Relaxed structures: Nb2FePtSn2

In Nb2FePtSn2, a fraction x of the Pt atoms was replaced by Ni. Every composition used one cell of 12 atoms with 2 of these sites, and the atoms and the lattice relaxed.

Nb2FePtSn2 (I-42d), relaxed in PBEsol (our DFT code):
{"group": "I-42d", "cell": {"a": 6.083, "c": 12.047}, "sites": [["Fe", "4a", 0, 0, 0], ["Nb", "8d", 0.2336, 0.75, 0.125], ["Pt", "4b", 0, 0, 0.5], ["Sn", "8d", 0.2379, 0.25, 0.125]]}

Nb2FePtSn2 (I-42d), relaxed in WC (GPAW):
{"group": "I-42d", "cell": {"a": 6.088, "c": 12.058}, "sites": [["Fe", "4a", 0, 0, 0], ["Nb", "8d", 0.2336, 0.75, 0.125], ["Pt", "4b", 0, 0, 0.5], ["Sn", "8d", 0.2381, 0.25, 0.125]]}

Nb2FePtSn2 (I-42d), relaxed in vdW-DF3-opt2 (Quantum ESPRESSO):
{"group": "I-42d", "cell": {"a": 6.107, "c": 12.085}, "sites": [["Fe", "4a", 0, 0, 0], ["Nb", "8d", 0.2329, 0.75, 0.125], ["Pt", "4b", 0, 0, 0.5], ["Sn", "8d", 0.2377, 0.25, 0.125]]}

Nb2FePtSn2 (I-42d), relaxed in r2SCAN+rVV10 (our DFT code):
{"group": "I-42d", "cell": {"a": 6.099, "c": 12.084}, "sites": [["Fe", "4a", 0, 0, 0], ["Nb", "8d", 0.2327, 0.75, 0.125], ["Pt", "4b", 0, 0, 0.5], ["Sn", "8d", 0.2389, 0.25, 0.125]]}

Nb2FePtSn2 (I-42d), relaxed in LDA (SIESTA):
{"group": "I-42d", "cell": {"a": 6.051, "c": 11.975}, "sites": [["Fe", "4a", 0, 0, 0], ["Nb", "8d", 0.2334, 0.75, 0.125], ["Pt", "4b", 0, 0, 0.5], ["Sn", "8d", 0.2373, 0.25, 0.125]]}

Nb4Fe2NiPtSn4 (I-4), relaxed in PBEsol (our DFT code):
{"group": "I-4", "cell": {"a": 6.0, "c": 11.963}, "sites": [["Fe", "2a", 0, 0, 0], ["Fe", "2c", 0, 0.5, 0.25], ["Nb", "8g", 0.2354, 0.7521, 0.1261], ["Ni", "2d", 0, 0.5, 0.75], ["Pt", "2b", 0, 0, 0.5], ["Sn", "8g", 0.2418, 0.7532, 0.871]]}

Nb4Fe2NiPtSn4 (I-4), relaxed in r2SCAN (our DFT code):
{"group": "I-4", "cell": {"a": 6.036, "c": 12.035}, "sites": [["Fe", "2a", 0, 0, 0], ["Fe", "2c", 0, 0.5, 0.25], ["Nb", "8g", 0.2343, 0.7518, 0.126], ["Ni", "2d", 0, 0.5, 0.75], ["Pt", "2b", 0, 0, 0.5], ["Sn", "8g", 0.2417, 0.7523, 0.871]]}

Nb4Fe2NiPtSn4 (I-4), relaxed in WC (GPAW):
{"group": "I-4", "cell": {"a": 6.005, "c": 11.973}, "sites": [["Fe", "2a", 0, 0, 0], ["Fe", "2c", 0, 0.5, 0.25], ["Nb", "8g", 0.2356, 0.7522, 0.1261], ["Ni", "2d", 0, 0.5, 0.75], ["Pt", "2b", 0, 0, 0.5], ["Sn", "8g", 0.2417, 0.753, 0.871]]}

Nb4Fe2NiPtSn4 (I-4), relaxed in vdW-DF3-opt2 (Quantum ESPRESSO):
{"group": "I-4", "cell": {"a": 6.021, "c": 12.001}, "sites": [["Fe", "2a", 0, 0, 0], ["Fe", "2c", 0, 0.5, 0.25], ["Nb", "8g", 0.2348, 0.7522, 0.1261], ["Ni", "2d", 0, 0.5, 0.75], ["Pt", "2b", 0, 0, 0.5], ["Sn", "8g", 0.2415, 0.753, 0.8709]]}

Nb4Fe2NiPtSn4 (I-4), relaxed in r2SCAN+rVV10 (our DFT code):
{"group": "I-4", "cell": {"a": 6.018, "c": 11.999}, "sites": [["Fe", "2a", 0, 0, 0], ["Fe", "2c", 0, 0.5, 0.25], ["Nb", "8g", 0.2345, 0.752, 0.126], ["Ni", "2d", 0, 0.5, 0.75], ["Pt", "2b", 0, 0, 0.5], ["Sn", "8g", 0.2418, 0.7523, 0.8711]]}

Nb4Fe2NiPtSn4 (I-4), relaxed in LDA (SIESTA):
{"group": "I-4", "cell": {"a": 5.962, "c": 11.885}, "sites": [["Fe", "2a", 0, 0, 0], ["Fe", "2c", 0, 0.5, 0.25], ["Nb", "8g", 0.2357, 0.7527, 0.1263], ["Ni", "2d", 0, 0.5, 0.75], ["Pt", "2b", 0, 0, 0.5], ["Sn", "8g", 0.2417, 0.7536, 0.871]]}

Nb2FeNiSn2 (I-42d), relaxed in PBEsol (our DFT code):
{"group": "I-42d", "cell": {"a": 5.92, "c": 11.826}, "sites": [["Fe", "4a", 0, 0, 0], ["Nb", "8d", 0.2389, 0.75, 0.125], ["Ni", "4b", 0, 0, 0.5], ["Sn", "8d", 0.2456, 0.25, 0.625]]}

Nb2FeNiSn2 (I-42d), relaxed in vdW-DF3-opt2 (Quantum ESPRESSO):
{"group": "I-42d", "cell": {"a": 5.936, "c": 11.858}, "sites": [["Fe", "4a", 0, 0, 0], ["Nb", "8d", 0.2384, 0.75, 0.125], ["Ni", "4b", 0, 0, 0.5], ["Sn", "8d", 0.2452, 0.25, 0.625]]}

Nb2FeNiSn2 (I-42d), relaxed in LDA (SIESTA):
{"group": "I-42d", "cell": {"a": 5.876, "c": 11.739}, "sites": [["Fe", "4a", 0, 0, 0], ["Nb", "8d", 0.2398, 0.75, 0.125], ["Ni", "4b", 0, 0, 0.5], ["Sn", "8d", 0.2458, 0.25, 0.625]]}
